Relaxed structures: InGaPAs

Films of InGaPAs with (010) faces were cut to different thicknesses. Each has the bulk's composition, and bare surfaces. Indices refer to the conventional cell of the ordered crystal (Cm). The in-plane lattice was held at the bulk's, and all atoms relaxed.

InGaPAs (Cm), relaxed in PBE (Quantum ESPRESSO):
{"group": "Cm", "cell": {"a": 13.72, "b": 4.125, "c": 7.165, "beta": 99.89}, "sites": [["As", "2a", 0.0676, 0.5, 0.1778], ["As", "2a", 0.3212, 0.5, 0.9539], ["Ga", "2a", 0.0053, 0, 0.9977], ["Ga", "2a", 0.2518, 0.5, 0.2525], ["In", "2a", 0.2478, 0, 0.7474], ["In", "2a", 0.4945, 0, 0.5006], ["P", "2a", 0.0575, 0, 0.6977], ["P", "2a", 0.3041, 0, 0.4224]]}

The (010) surface of InGaPAs (Cm), 4.1 Å film, relaxed in PBE (Quantum ESPRESSO):
16
Lattice="7.1654 -0.0003 0 -2.3556 13.5173 0 0 0 15.0633" pbc="T T F"
As 3.544 12.442 6.229
P 3.499 2.521 6.264
P 0.93 5.895 6.29
As -1.44 9.058 6.26
In 3.777 0.179 7.208
In 1.366 3.556 7.192
Ga -1.003 6.826 7.247
Ga 3.783 10.212 7.269
Ga 0.175 0.068 7.816
Ga 4.961 3.453 7.794
In 2.599 6.938 7.855
In 0.188 10.314 7.872
As -0.263 2.3 8.804
As 4.721 5.683 8.835
P 2.321 9.28 8.8
P -0.248 12.653 8.773

The (010) surface of InGaPAs (Cm), 6.2 Å film, relaxed in PBE (Quantum ESPRESSO):
24
Lattice="7.1654 -0.0003 0 -2.3556 13.5173 0 0 0 17.1266" pbc="T T F"
As -1.24 9.2 6.19
P 1.095 6.027 6.257
As 3.766 12.581 6.278
P 3.681 2.653 6.358
In 3.766 0.152 6.825
In 1.341 3.555 6.806
Ga -1.003 6.85 6.89
Ga 3.804 10.205 6.922
As -0.259 2.31 8.563
Ga 4.537 3.188 8.563
As 4.697 5.727 8.563
In 2.176 6.687 8.563
P 2.337 9.28 8.563
In -0.17 10.03 8.563
P -0.201 12.624 8.563
Ga 4.638 13.292 8.563
Ga -1.003 6.85 10.237
Ga 3.804 10.205 10.204
In 3.766 0.152 10.302
In 1.341 3.555 10.32
P 3.681 2.653 10.768
As 3.766 12.581 10.848
P 1.095 6.027 10.87
As -1.24 9.2 10.936

The (010) surface of InGaPAs (Cm), 8.3 Å film, relaxed in PBE (Quantum ESPRESSO):
32
Lattice="7.1654 -0.0003 0 -2.3556 13.5173 0 0 0 19.19" pbc="T T F"
P 1.101 6.04 6.236
As -1.28 9.186 6.169
P 3.706 2.663 6.346
As 3.749 12.559 6.256
In 1.405 3.6 6.9
In 3.821 0.193 6.953
Ga -0.958 6.878 6.987
Ga 3.832 10.227 7.055
Ga 4.65 3.273 8.448
In 2.269 6.742 8.433
In -0.091 10.077 8.408
Ga 4.722 13.364 8.417
As -0.189 2.352 8.578
As 4.766 5.774 8.647
P -0.163 12.654 8.6
P 2.377 9.315 8.673
P 3.555 2.556 10.517
As 3.589 12.533 10.543
P 1.015 5.895 10.59
As -1.367 9.11 10.612
Ga 3.473 10.031 10.742
In 1.087 3.319 10.782
Ga 5.9 6.605 10.773
In 1.091 13.501 10.757
Ga 5.01 3.469 12.135
Ga 0.22 0.119 12.203
In 2.643 6.951 12.236
In 0.227 10.358 12.29
P 2.528 9.421 12.844
As 4.926 5.8 12.934
As -0.102 2.427 13.021
P -0.076 12.799 12.954

The (010) surface of InGaPAs (Cm), 10.3 Å film, relaxed in PBE (Quantum ESPRESSO):
40
Lattice="7.1654 -0.0003 0 -2.3556 13.5173 0 0 0 21.2533" pbc="T T F"
P 1.136 6.07 6.248
As -1.244 9.203 6.158
As 3.792 12.583 6.289
P 3.74 2.703 6.406
In 3.856 0.222 6.922
In 1.42 3.625 6.872
Ga -0.937 6.891 6.955
Ga 3.865 10.237 7.029
In -0.075 10.086 8.423
As -0.195 2.349 8.511
Ga 4.648 3.273 8.549
In 2.273 6.747 8.485
P -0.148 12.66 8.534
Ga 4.733 13.361 8.485
As 4.767 5.778 8.594
P 2.392 9.32 8.629
P 3.591 2.576 10.627
In 1.11 3.333 10.627
P 1.045 5.924 10.627
Ga 5.932 6.661 10.627
As -1.307 9.162 10.627
Ga 3.52 10.061 10.627
As 3.644 12.565 10.627
In 1.12 13.496 10.627
P 2.392 9.32 12.624
As -0.195 2.349 12.743
Ga 4.648 3.273 12.704
As 4.767 5.778 12.659
P -0.148 12.66 12.72
In 2.273 6.747 12.769
In -0.075 10.086 12.83
Ga 4.733 13.361 12.768
Ga 3.865 10.237 14.224
In 3.856 0.222 14.331
Ga -0.937 6.891 14.299
In 1.42 3.625 14.381
P 3.74 2.703 14.847
P 1.136 6.07 15.005
As 3.792 12.583 14.964
As -1.244 9.203 15.095
